Relaxed structures: HfZrNb2O8

In HfZrNb2O8, a fraction x of the Nb atoms was replaced by Ge. Every composition used one cell of 12 atoms with 2 of these sites, and the atoms and the lattice relaxed.

HfZrGe2O8 (Pm), relaxed in PBEsol (VASP):
{"group": "Pm", "cell": {"a": 5.473, "b": 3.637, "c": 6.913, "beta": 100.74}, "sites": [["Ge", "1a", 0.0236, 0, 0.0667], ["Ge", "1b", 0.4776, 0.5, 0.685], ["Hf", "1b", 0.5055, 0.5, 0.2007], ["O", "1a", 0.3435, 0, 0.2298], ["O", "1a", 0.3838, 0, 0.6749], ["O", "1a", 0.8099, 0, 0.2376], ["O", "1a", 0.914, 0, 0.8107], ["O", "1b", 0.1189, 0.5, 0.0766], ["O", "1b", 0.1593, 0.5, 0.5193], ["O", "1b", 0.5858, 0.5, 0.9408], ["O", "1b", 0.6853, 0.5, 0.5087], ["Zr", "1a", 0.9927, 0, 0.5492]]}
